Relaxed structures: UWB4

One point defect at a time was put into UWB4: W vacancy; U vacancy; O interstitial. The perfect cell has 24 atoms. In each cell the atoms and the lattice relaxed.

A neutral W vacancy in UWB4 (Cmmm), 24-atom cell, spin-polarized, relaxed in PBEsol:
{"group": "Imm2", "cell": {"a": 7.172, "b": 9.252, "c": 7.217}, "sites": [["B", "4c", 0.2442, 0, 0.6251], ["B", "4c", 0.2485, 0, 0.3812], ["B", "8e", 0.2484, 0.0933, 0.9993], ["B", "8e", 0.2489, 0.3396, 0.7248], ["B", "8e", 0.2493, 0.3416, 0.2747], ["U", "4d", 0, 0.1958, 0.5029], ["U", "4d", 0, 0.2981, 0.0018], ["W", "2a", 0, 0, 0.1656], ["W", "2b", 0, 0.5, 0.3186], ["W", "2b", 0, 0.5, 0.6802]]}

A neutral U vacancy in UWB4 (Cmmm), 24-atom cell, spin-polarized, relaxed in PBEsol:
{"group": "Imm2", "cell": {"a": 7.139, "b": 7.298, "c": 9.294}, "sites": [["B", "4c", 0.2419, 0.5, 0.596], ["B", "4c", 0.2482, 0.5, 0.4059], ["B", "8e", 0.2447, 0.3792, 0.0018], ["B", "8e", 0.2476, 0.2237, 0.8402], ["B", "8e", 0.2495, 0.2731, 0.6582], ["U", "2a", 0, 0, 0.3016], ["U", "2a", 0, 0, 0.6953], ["U", "2b", 0, 0.5, 0.2007], ["W", "4d", 0, 0.1737, 0.9976], ["W", "4d", 0, 0.3205, 0.5002]]}

A neutral O interstitial in UWB4 (Cmmm), 24-atom cell, spin-polarized, relaxed in PBEsol:
25
Lattice="3.6641 -4.7323 3.6783 3.7529 4.7641 3.6289 -3.7051 -4.8029 3.6309" pbc="T T T"
B 1.642 -1.517 1.817
B -0.014 -0.928 1.803
B 1.616 1.518 1.774
U -0.028 -2.869 3.629
W 1.318 0.056 3.578
U 3.669 1.882 3.617
U 3.634 -1.895 3.681
B 1.398 -1.809 5.34
B -0.916 -4.832 5.439
B -0.053 -0.939 5.43
B 2.924 0.29 5.35
B 1.989 -6.297 5.506
B 0.822 -4.854 5.483
B 3.627 -3.883 5.471
B 1.885 -3.431 5.456
B 4.66 0.186 5.473
B 1.658 1.513 5.475
O 2.568 -1.063 5.797
W 2.313 -4.813 7.299
W 1.37 -0.039 7.266
W 6.052 -0.042 7.293
U 3.775 -1.989 7.393
B 1.97 -6.297 9.098
B 3.712 -3.92 9.132
B 2.083 -3.245 9.116
